Relaxed structures: Lu2O3

In Lu2O3, one O atom in 18 was replaced by N or S. All runs used one cell of 30 atoms, in which the atoms and the lattice relaxed.

Lu2O3 (R-3c), relaxed in HSE06:
{"group": "R-3c", "cell": {"a": 5.648, "c": 14.903}, "sites": [["Lu", "12c", 0, 0, 0.1429], ["O", "18e", 0, 0.2944, 0.75]]}

Lu2O3 (R-3c), relaxed in r2SCAN+D4:
{"group": "R-3c", "cell": {"a": 5.622, "c": 14.806}, "sites": [["Lu", "12c", 0, 0, 0.1425], ["O", "18e", 0, 0.2945, 0.75]]}

N substituting for O in Lu2O3 (R-3c), 1 in 18, spin-polarized, relaxed in HSE06:
{"group": "C2", "cell": {"a": 9.776, "b": 5.678, "c": 14.95, "beta": 90.76}, "sites": [["Lu", "4c", 0.0018, 0.6671, 0.1068], ["Lu", "4c", 0.0077, 0.6694, 0.3921], ["Lu", "4c", 0.1624, 0.1667, 0.7275], ["Lu", "4c", 0.1653, 0.1676, 0.941], ["Lu", "4c", 0.1706, 0.1676, 0.2246], ["Lu", "4c", 0.1725, 0.1608, 0.4373], ["N", "2b", 0, 0.3681, 0.5], ["O", "2a", 0, 0.9608, 0], ["O", "4c", 0.0164, 0.3143, 0.8344], ["O", "4c", 0.0254, 0.0179, 0.3304], ["O", "4c", 0.1471, 0.5198, 0.0001], ["O", "4c", 0.1473, 0.8168, 0.5004], ["O", "4c", 0.1638, 0.8729, 0.8343], ["O", "4c", 0.1714, 0.4622, 0.331], ["O", "4c", 0.1799, 0.5171, 0.6669], ["O", "4c", 0.1896, 0.8153, 0.1656]]}

N substituting for O in Lu2O3 (R-3c), 1 in 18, spin-polarized, relaxed in PBEsol:
{"group": "C2", "cell": {"a": 9.71, "b": 5.638, "c": 14.786, "beta": 90.69}, "sites": [["Lu", "4c", 0.0016, 0.6667, 0.1075], ["Lu", "4c", 0.0063, 0.6675, 0.3922], ["Lu", "4c", 0.1629, 0.1663, 0.7264], ["Lu", "4c", 0.1655, 0.1672, 0.9414], ["Lu", "4c", 0.1701, 0.1672, 0.2245], ["Lu", "4c", 0.1707, 0.1629, 0.4389], ["N", "2b", 0, 0.3718, 0.5], ["O", "2a", 0, 0.9599, 0], ["O", "4c", 0.017, 0.3138, 0.8341], ["O", "4c", 0.0251, 0.0176, 0.3309], ["O", "4c", 0.1468, 0.5196, 0.0001], ["O", "4c", 0.1469, 0.818, 0.5011], ["O", "4c", 0.1641, 0.8732, 0.834], ["O", "4c", 0.1705, 0.4615, 0.3312], ["O", "4c", 0.1812, 0.5179, 0.6668], ["O", "4c", 0.1896, 0.8147, 0.1658]]}

N substituting for O in Lu2O3 (R-3c), 1 in 18, spin-polarized, relaxed in r2SCAN:
{"group": "C2", "cell": {"a": 9.745, "b": 5.659, "c": 14.888, "beta": 90.73}, "sites": [["Lu", "4c", 0.0017, 0.6669, 0.1071], ["Lu", "4c", 0.007, 0.6687, 0.3922], ["Lu", "4c", 0.1627, 0.1665, 0.727], ["Lu", "4c", 0.1654, 0.1674, 0.9412], ["Lu", "4c", 0.1704, 0.1674, 0.2245], ["Lu", "4c", 0.1718, 0.1618, 0.438], ["N", "2b", 0, 0.369, 0.5], ["O", "2a", 0, 0.9608, 0], ["O", "4c", 0.0164, 0.3142, 0.8343], ["O", "4c", 0.0251, 0.0175, 0.3306], ["O", "4c", 0.1472, 0.5195, 0.0001], ["O", "4c", 0.1473, 0.8177, 0.5008], ["O", "4c", 0.164, 0.8726, 0.8341], ["O", "4c", 0.171, 0.4623, 0.3311], ["O", "4c", 0.1802, 0.5172, 0.6668], ["O", "4c", 0.1893, 0.8153, 0.1657]]}

N substituting for O in Lu2O3 (R-3c), 1 in 18, spin-polarized, relaxed in r2SCAN+D4:
{"group": "C2", "cell": {"a": 9.729, "b": 5.65, "c": 14.843, "beta": 90.73}, "sites": [["Lu", "4c", 0.0018, 0.3335, 0.6073], ["Lu", "4c", 0.0069, 0.3354, 0.8921], ["Lu", "4c", 0.1627, 0.8331, 0.2269], ["Lu", "4c", 0.1654, 0.834, 0.4414], ["Lu", "4c", 0.1704, 0.834, 0.7244], ["Lu", "4c", 0.1717, 0.8286, 0.9382], ["N", "2a", 0, 0.0359, 0], ["O", "2b", 0, 0.6274, 0.5], ["O", "4c", 0.0165, 0.9809, 0.3343], ["O", "4c", 0.0251, 0.6842, 0.8306], ["O", "4c", 0.1472, 0.1861, 0.5001], ["O", "4c", 0.1473, 0.4845, 0.0008], ["O", "4c", 0.164, 0.5393, 0.3341], ["O", "4c", 0.1709, 0.1289, 0.8311], ["O", "4c", 0.1803, 0.1839, 0.1668], ["O", "4c", 0.1894, 0.4819, 0.6657]]}

S substituting for O in Lu2O3 (R-3c), 1 in 18, relaxed in HSE06:
{"group": "C2", "cell": {"a": 9.874, "b": 5.707, "c": 15.162, "beta": 92.48}, "sites": [["Lu", "4c", 0.0069, 0.6722, 0.105], ["Lu", "4c", 0.0289, 0.6693, 0.3811], ["Lu", "4c", 0.1478, 0.1682, 0.7318], ["Lu", "4c", 0.163, 0.1723, 0.9423], ["Lu", "4c", 0.1809, 0.1708, 0.2184], ["Lu", "4c", 0.2024, 0.1376, 0.4285], ["O", "2a", 0, 0.9659, 0], ["O", "4c", 0.0091, 0.3192, 0.8373], ["O", "4c", 0.0424, 0.012, 0.3204], ["O", "4c", 0.1468, 0.5253, 0.9999], ["O", "4c", 0.1503, 0.8156, 0.4912], ["O", "4c", 0.1564, 0.8787, 0.8379], ["O", "4c", 0.1638, 0.5268, 0.6774], ["O", "4c", 0.1873, 0.4638, 0.3263], ["O", "4c", 0.1979, 0.8174, 0.1622], ["S", "2b", 0, 0.336, 0.5]]}

S substituting for O in Lu2O3 (R-3c), 1 in 18, relaxed in PBEsol:
{"group": "C2", "cell": {"a": 9.806, "b": 5.667, "c": 14.999, "beta": 92.4}, "sites": [["Lu", "4c", 0.0068, 0.3389, 0.6057], ["Lu", "4c", 0.0277, 0.3361, 0.8816], ["Lu", "4c", 0.1483, 0.8344, 0.2308], ["Lu", "4c", 0.1631, 0.8391, 0.4428], ["Lu", "4c", 0.1803, 0.8374, 0.7178], ["Lu", "4c", 0.2024, 0.8039, 0.9287], ["O", "2b", 0, 0.6321, 0.5], ["O", "4c", 0.0098, 0.9856, 0.3372], ["O", "4c", 0.0423, 0.6785, 0.8205], ["O", "4c", 0.1466, 0.1924, 0.4999], ["O", "4c", 0.1478, 0.4838, 0.9931], ["O", "4c", 0.1567, 0.546, 0.3376], ["O", "4c", 0.1641, 0.1938, 0.1776], ["O", "4c", 0.1865, 0.1298, 0.8268], ["O", "4c", 0.1979, 0.4835, 0.6625], ["S", "2a", 0, 0.0013, 0]]}

S substituting for O in Lu2O3 (R-3c), 1 in 18, relaxed in r2SCAN:
{"group": "C2", "cell": {"a": 9.843, "b": 5.689, "c": 15.093, "beta": 92.41}, "sites": [["Lu", "4c", 0.0068, 0.3389, 0.6054], ["Lu", "4c", 0.0277, 0.3363, 0.8816], ["Lu", "4c", 0.1483, 0.8346, 0.2313], ["Lu", "4c", 0.1631, 0.8391, 0.4426], ["Lu", "4c", 0.1804, 0.8374, 0.7181], ["Lu", "4c", 0.2021, 0.8039, 0.9285], ["O", "2b", 0, 0.6328, 0.5], ["O", "4c", 0.0094, 0.986, 0.3373], ["O", "4c", 0.0419, 0.6781, 0.8204], ["O", "4c", 0.1469, 0.192, 0.4999], ["O", "4c", 0.149, 0.483, 0.9926], ["O", "4c", 0.1567, 0.5453, 0.3378], ["O", "4c", 0.164, 0.1935, 0.1775], ["O", "4c", 0.1866, 0.1307, 0.8267], ["O", "4c", 0.1976, 0.4841, 0.6623], ["S", "2a", 0, 0.0012, 0]]}

S substituting for O in Lu2O3 (R-3c), 1 in 18, relaxed in r2SCAN+D4:
{"group": "C2", "cell": {"a": 9.827, "b": 5.68, "c": 15.042, "beta": 92.39}, "sites": [["Lu", "4c", 0.0067, 0.339, 0.6056], ["Lu", "4c", 0.0272, 0.3365, 0.8818], ["Lu", "4c", 0.1485, 0.8345, 0.2311], ["Lu", "4c", 0.1631, 0.8392, 0.4428], ["Lu", "4c", 0.1803, 0.8375, 0.7179], ["Lu", "4c", 0.2019, 0.8036, 0.9286], ["O", "2b", 0, 0.6328, 0.5], ["O", "4c", 0.0095, 0.986, 0.3373], ["O", "4c", 0.0419, 0.678, 0.8204], ["O", "4c", 0.1469, 0.1921, 0.4999], ["O", "4c", 0.1485, 0.4831, 0.9931], ["O", "4c", 0.1569, 0.5455, 0.3377], ["O", "4c", 0.1641, 0.1935, 0.1776], ["O", "4c", 0.1864, 0.1306, 0.8269], ["O", "4c", 0.1975, 0.4841, 0.6624], ["S", "2a", 0, 0.0006, 0]]}
